Hexagonal La2Zn6Pb3Si from first principles

La2Zn6Pb3Si was built from LaRu3Si2 (P6/mmm) by replacing Ru by Zn, then replacing 75% of the Si by Pb in an ordered pattern.

r2SCAN: meta-GGA DFT (VASP), gave the structure
PBEsol: plane-wave DFT (VASP), relaxed for itself
PET-OMat-S: machine-learned potential, relaxed for itself

Computing times, on virtual CPUs of a shared server
Method | k-points | One run
r2SCAN (VASP) | 6×6×4 | 3.4 min on 12 CPUs
PBEsol (VASP) | 6×6×4 | 3.1 min on 2 CPUs
revTPSS (VASP) | 6×6×4 | 49 min on 2 CPUs
PET-OMat-S | n/a | under 1 s on 1 CPU
One run is the wall time to compute the 12-atom cell from scratch, at fixed geometry with those k-points, plus any analysis of its bands, orbitals and charges, which differs between methods.

A machine-learned potential finds that this structure, once disturbed, distorts and gains at least 125 meV per atom. The density of states is a broadened average over interpolated bands, and can be 20% or more from the value at the Fermi level itself.

The crystal is hexagonal (P-6m2). Its primitive cell in POSCAR format:
La2Zn6Pb3Si
1.0
5.9032 0 0
-2.9516 5.1123 0
0 0 8.9714
Pb Si Zn La
3 1 6 2
Direct
0.3333 0.6667 0
0.3333 0.6667 0.5
0.6667 0.3333 0
0.6667 0.3333 0.5
0.9777 0.4888 0.267
0.9777 0.4888 0.733
0.5112 0.4888 0.267
0.5112 0.4888 0.733
0.5112 0.0223 0.267
0.5112 0.0223 0.733
0 0 0
0 0 0.5

At 0 K, PET-OMat-S finds it unstable, with imaginary vibration at the zone centre (down to 51i cm⁻¹).

Property | r2SCAN | PBEsol | PET-OMat-S
Formation energy (eV/atom) | −0.057 | −0.042 | −0.036
Volume per atom (Å³) | 22.56 | 21.96 | 23.33
Density of states within 0.4 eV of E_F (states/eV per atom) | 0.46 | 0.48 | n/a

It has no band gap in r2SCAN.